Computed properties of V6WMn (Cmmm)

This crystal was built from Nb6MoMn (I4/mmm) by rearranging the Mn and Mo atoms into a pattern of space group Cmmm, then replacing Nb by V, then replacing Mo by W.

How was it computed?
The geometry is from r2SCAN (VASP, 500 eV cutoff) under symmetry constraints. Values from PBEsol (VASP) and the machine-learned potential PET-OMat-S follow a separate relaxation.

Computing times, on virtual CPUs of a shared Intel Xeon server
Method | k-points | One run
r2SCAN (VASP) | 7×7×12 | not given
r2SCAN (GPAW) | 7×7×12 | 11 min on 8 CPUs
PBEsol (VASP) | 7×7×12 | not given
OFR2 (VASP) | 7×7×12 | not given
PET-OMat-S | n/a | under 1 s on 1 CPU
One run is the wall time to compute the 8-atom cell from scratch, at fixed geometry with those k-points, plus any analysis of its bands, orbitals and charges, which differs between methods.

The properties listed below are for a state with no moment on Mn. The formation energy's elemental references include antiferromagnetic fcc Mn. The density of states is a broadened average over interpolated bands, and can be 20% or more from the value at the Fermi level itself.

Where are the atoms?
{"space_group": "Cmmm (No. 65)", "abc_angstrom": [5.948, 11.948, 2.974], "angles": [90, 90, 90], "sites": [["Mn", "2b", 0, 0.5, 0], ["W", "2a", 0, 0, 0], ["V", "4i", 0, 0.2501, 0], ["V", "8q", 0.2597, 0.1233, 0.5]]}

What does the calculation predict?
Method | Formation energy (eV/atom) | Volume per atom (Å³) | Bulk modulus (GPa) | Density of states at E_F (states/eV per atom)
r2SCAN | −0.042 | 13.21 | n/a | 1.11
PBEsol | −0.094 | 12.90 | n/a | 1.11
PET-OMat-S | −0.085 | 13.37 | 198 | n/a

It has no band gap in r2SCAN, and the states at the Fermi level are mainly V d.

What is known of its stability?
At 0 K, PET-OMat-S finds no imaginary vibration in a supercell of 16 atoms.